Relaxed structures: CaAs

The crystal structure of CaAs was changed from P-62m to rocksalt, zinc blende, NiAs type or wurtzite. The composition was held, and the atoms and the lattice relaxed within each structure's symmetry.

CaAs (P-62m), relaxed in r2SCAN (VASP):
{"group": "P-62m", "cell": {"a": 7.871, "c": 5.926}, "sites": [["As", "2e", 0, 0, 0.289], ["As", "4h", "1/3", "2/3", 0.2158], ["Ca", "3f", 0, 0.3152, 0], ["Ca", "3g", 0, 0.6492, 0.5]]}

CaAs (P-62m), relaxed in PBEsol (VASP):
{"group": "P-62m", "cell": {"a": 7.805, "c": 5.834}, "sites": [["As", "2e", 0, 0, 0.2851], ["As", "4h", "1/3", "2/3", 0.2214], ["Ca", "3f", 0, 0.3176, 0], ["Ca", "3g", 0, 0.6504, 0.5]]}

CaAs (P-62m), relaxed in LDA (GPAW):
{"group": "P-62m", "cell": {"a": 7.705, "c": 5.772}, "sites": [["As", "2e", 0, 0, 0.2845], ["As", "4h", "1/3", "2/3", 0.2228], ["Ca", "3f", 0, 0.3178, 0], ["Ca", "3g", 0, 0.6503, 0.5]]}

CaAs (P-62m), relaxed in MS-PBEl (VASP):
{"group": "P-62m", "cell": {"a": 7.976, "c": 5.955}, "sites": [["As", "2e", 0, 0, 0.2872], ["As", "4h", "1/3", "2/3", 0.2174], ["Ca", "3f", 0, 0.3164, 0], ["Ca", "3g", 0, 0.6503, 0.5]]}

CaAs (Fm-3m), unstable to distortion according to a learned potential, relaxed in r2SCAN (VASP):
{"group": "Fm-3m", "cell": {"a": 6.003}, "sites": [["As", "4b", 0, 0, 0.5], ["Ca", "4a", 0, 0, 0]]}

CaAs (Fm-3m), unstable to distortion according to a learned potential, relaxed in PBEsol (VASP):
{"group": "Fm-3m", "cell": {"a": 5.923}, "sites": [["As", "4b", 0, 0, 0.5], ["Ca", "4a", 0, 0, 0]]}

CaAs (Fm-3m), unstable to distortion according to a learned potential, relaxed in LDA (GPAW):
{"group": "Fm-3m", "cell": {"a": 5.85}, "sites": [["As", "4b", 0, 0, 0.5], ["Ca", "4a", 0, 0, 0]]}

CaAs (Fm-3m), unstable to distortion according to a learned potential, relaxed in MS-PBEl (VASP):
{"group": "Fm-3m", "cell": {"a": 6.074}, "sites": [["As", "4b", 0, 0, 0.5], ["Ca", "4a", 0, 0, 0]]}

CaAs (F-43m), unstable to distortion according to a learned potential, relaxed in r2SCAN (VASP):
{"group": "F-43m", "cell": {"a": 6.712}, "sites": [["As", "4d", 0.25, 0.25, 0.75], ["Ca", "4a", 0, 0, 0]]}

CaAs (F-43m), unstable to distortion according to a learned potential, relaxed in PBEsol (VASP):
{"group": "F-43m", "cell": {"a": 6.639}, "sites": [["As", "4d", 0.25, 0.25, 0.75], ["Ca", "4a", 0, 0, 0]]}

CaAs (F-43m), unstable to distortion according to a learned potential, relaxed in LDA (GPAW):
{"group": "F-43m", "cell": {"a": 6.551}, "sites": [["As", "4d", 0.25, 0.25, 0.75], ["Ca", "4a", 0, 0, 0]]}

CaAs (F-43m), unstable to distortion according to a learned potential, relaxed in MS-PBEl (VASP):
{"group": "F-43m", "cell": {"a": 6.815}, "sites": [["As", "4d", 0.25, 0.25, 0.75], ["Ca", "4a", 0, 0, 0]]}

CaAs (P63/mmc), started as NiAs type, unstable to distortion according to a learned potential, relaxed in r2SCAN (VASP):
{"group": "P6_3/mmc", "cell": {"a": 3.888, "c": 8.083}, "sites": [["As", "2c", "1/3", "2/3", 0.25], ["Ca", "2a", 0, 0, 0]]}

CaAs (P63/mmc), started as NiAs type, unstable to distortion according to a learned potential, relaxed in PBEsol (VASP):
{"group": "P6_3/mmc", "cell": {"a": 3.808, "c": 8.085}, "sites": [["As", "2c", "1/3", "2/3", 0.25], ["Ca", "2a", 0, 0, 0]]}

CaAs (P63/mmc), started as NiAs type, unstable to distortion according to a learned potential, relaxed in LDA (GPAW):
{"group": "P6_3/mmc", "cell": {"a": 3.763, "c": 7.985}, "sites": [["As", "2c", "1/3", "2/3", 0.25], ["Ca", "2a", 0, 0, 0]]}

CaAs (P63/mmc), started as NiAs type, unstable to distortion according to a learned potential, relaxed in MS-PBEl (VASP):
{"group": "P6_3/mmc", "cell": {"a": 3.921, "c": 8.178}, "sites": [["As", "2c", "1/3", "2/3", 0.25], ["Ca", "2a", 0, 0, 0]]}

CaAs (P63/mmc), started as wurtzite, unstable to distortion according to a learned potential, relaxed in r2SCAN (VASP):
{"group": "P6_3/mmc", "cell": {"a": 5.118, "c": 5.869}, "sites": [["As", "2c", "1/3", "2/3", 0.25], ["Ca", "2d", "1/3", "2/3", 0.75]]}

CaAs (P63/mmc), started as wurtzite, unstable to distortion according to a learned potential, relaxed in PBEsol (VASP):
{"group": "P6_3/mmc", "cell": {"a": 5.068, "c": 5.79}, "sites": [["As", "2c", "1/3", "2/3", 0.25], ["Ca", "2d", "1/3", "2/3", 0.75]]}

CaAs (P63/mmc), started as wurtzite, unstable to distortion according to a learned potential, relaxed in LDA (GPAW):
{"group": "P6_3/mmc", "cell": {"a": 5.002, "c": 5.725}, "sites": [["As", "2c", "1/3", "2/3", 0.25], ["Ca", "2d", "1/3", "2/3", 0.75]]}

CaAs (P63/mmc), started as wurtzite, unstable to distortion according to a learned potential, relaxed in MS-PBEl (VASP):
{"group": "P6_3/mmc", "cell": {"a": 5.186, "c": 5.939}, "sites": [["As", "2c", "1/3", "2/3", 0.25], ["Ca", "2d", "1/3", "2/3", 0.75]]}
